Relaxed structures: Mo2S3Se

A uniaxial stress strained Mo2S3Se along [11-20]. Positive strain is tensile. The atoms and the rest of the lattice relaxed, so that the only stress is the imposed one.

Mo2S3Se (P3m1), relaxed in PBE+D3(BJ) (VASP):
{"group": "P3m1", "cell": {"a": 3.179, "c": 12.23}, "sites": [["Mo", "1a", 0, 0, 0.7525], ["Mo", "1b", "1/3", "2/3", 0.2425], ["S", "1a", 0, 0, 0.1165], ["S", "1b", "1/3", "2/3", 0.6254], ["S", "1b", "1/3", "2/3", 0.8797], ["Se", "1a", 0, 0, 0.3835]]}

Mo2S3Se (P3m1), relaxed in LDA (Quantum ESPRESSO):
{"group": "P3m1", "cell": {"a": 3.151, "c": 12.198}, "sites": [["Mo", "1a", 0, 0, 0.7526], ["Mo", "1b", "1/3", "2/3", 0.2425], ["S", "1a", 0, 0, 0.117], ["S", "1b", "1/3", "2/3", 0.6261], ["S", "1b", "1/3", "2/3", 0.8794], ["Se", "1a", 0, 0, 0.3824]]}

Mo2S3Se (P3m1), -0.5% uniaxial strain along [11-20], relaxed in PBE+D3(BJ) (VASP):
{"group": "Cm", "cell": {"a": 5.513, "b": 3.163, "c": 12.239, "beta": 90.0}, "sites": [["Mo", "2a", 0.0001, 0, 0.2475], ["Mo", "2a", 0.1666, 0.5, 0.7575], ["S", "2a", 0.1672, 0.5, 0.1202], ["S", "2a", 0.1672, 0.5, 0.3747], ["S", "2a", 0.4995, 0.5, 0.8836], ["Se", "2a", 0.4995, 0.5, 0.6165]]}

Mo2S3Se (P3m1), -0.5% uniaxial strain along [11-20], relaxed in LDA (CP2K):
{"group": "Cm", "cell": {"a": 5.483, "b": 3.146, "c": 12.188, "beta": 90.0}, "sites": [["Mo", "2a", 0.0001, 0, 0.7536], ["Mo", "2a", 0.1666, 0.5, 0.2413], ["S", "2a", 0.1672, 0.5, 0.8808], ["S", "2a", 0.1672, 0.5, 0.6267], ["S", "2a", 0.4995, 0.5, 0.1156], ["Se", "2a", 0.4995, 0.5, 0.3819]]}

Mo2S3Se (P3m1), +0.5% uniaxial strain along [11-20], relaxed in PBE+D3(BJ) (VASP):
{"group": "Cm", "cell": {"a": 5.5, "b": 3.195, "c": 12.222, "beta": 90.0}, "sites": [["Mo", "2a", 0.0002, 0, 0.2476], ["Mo", "2a", 0.3332, 0, 0.7575], ["S", "2a", 0.3338, 0, 0.1204], ["S", "2a", 0.3339, 0, 0.3745], ["S", "2a", 0.4995, 0.5, 0.8834], ["Se", "2a", 0.4995, 0.5, 0.6166]]}

Mo2S3Se (P3m1), +0.5% uniaxial strain along [11-20], relaxed in LDA (CP2K):
{"group": "Cm", "cell": {"a": 5.47, "b": 3.178, "c": 12.168, "beta": 90.0}, "sites": [["Mo", "2a", 0.0002, 0, 0.2464], ["Mo", "2a", 0.3332, 0, 0.7586], ["S", "2a", 0.3339, 0, 0.1193], ["S", "2a", 0.3339, 0, 0.3732], ["S", "2a", 0.4994, 0.5, 0.8843], ["Se", "2a", 0.4994, 0.5, 0.6182]]}

Mo2S3Se (P3m1), +1% uniaxial strain along [11-20], relaxed in PBE+D3(BJ) (VASP):
{"group": "Cm", "cell": {"a": 5.494, "b": 3.211, "c": 12.213, "beta": 90.0}, "sites": [["Mo", "2a", 0.0003, 0, 0.2476], ["Mo", "2a", 0.3331, 0, 0.7575], ["S", "2a", 0.3343, 0, 0.1205], ["S", "2a", 0.3344, 0, 0.3745], ["S", "2a", 0.4989, 0.5, 0.8833], ["Se", "2a", 0.499, 0.5, 0.6167]]}

Mo2S3Se (P3m1), +1% uniaxial strain along [11-20], relaxed in LDA (Quantum ESPRESSO):
{"group": "Cm", "cell": {"a": 5.445, "b": 3.182, "c": 12.18, "beta": 90.01}, "sites": [["Mo", "2a", 0.0002, 0, 0.2474], ["Mo", "2a", 0.3332, 0, 0.7575], ["S", "2a", 0.3343, 0, 0.1208], ["S", "2a", 0.3343, 0, 0.3737], ["S", "2a", 0.499, 0.5, 0.8828], ["Se", "2a", 0.499, 0.5, 0.6178]]}

Mo2S3Se (P3m1), +1% uniaxial strain along [11-20], other dimensions held, relaxed in PBE+D3(BJ) (VASP):
{"group": "Cm", "cell": {"a": 5.507, "b": 3.211, "c": 12.23, "beta": 90.0}, "sites": [["Mo", "2a", 0.0002, 0, 0.7524], ["Mo", "2a", 0.3331, 0, 0.2425], ["S", "2a", 0.3342, 0, 0.8793], ["S", "2a", 0.3342, 0, 0.6258], ["S", "2a", 0.4991, 0.5, 0.117], ["Se", "2a", 0.4992, 0.5, 0.383]]}

Mo2S3Se (P3m1), +1% uniaxial strain along [11-20], other dimensions held, relaxed in LDA (CP2K):
{"group": "Cm", "cell": {"a": 5.477, "b": 3.194, "c": 12.179, "beta": 90.0}, "sites": [["Mo", "2a", 0.0003, 0, 0.7537], ["Mo", "2a", 0.3331, 0, 0.2413], ["S", "2a", 0.3342, 0, 0.8803], ["S", "2a", 0.3343, 0, 0.6272], ["S", "2a", 0.499, 0.5, 0.1161], ["Se", "2a", 0.4991, 0.5, 0.3814]]}
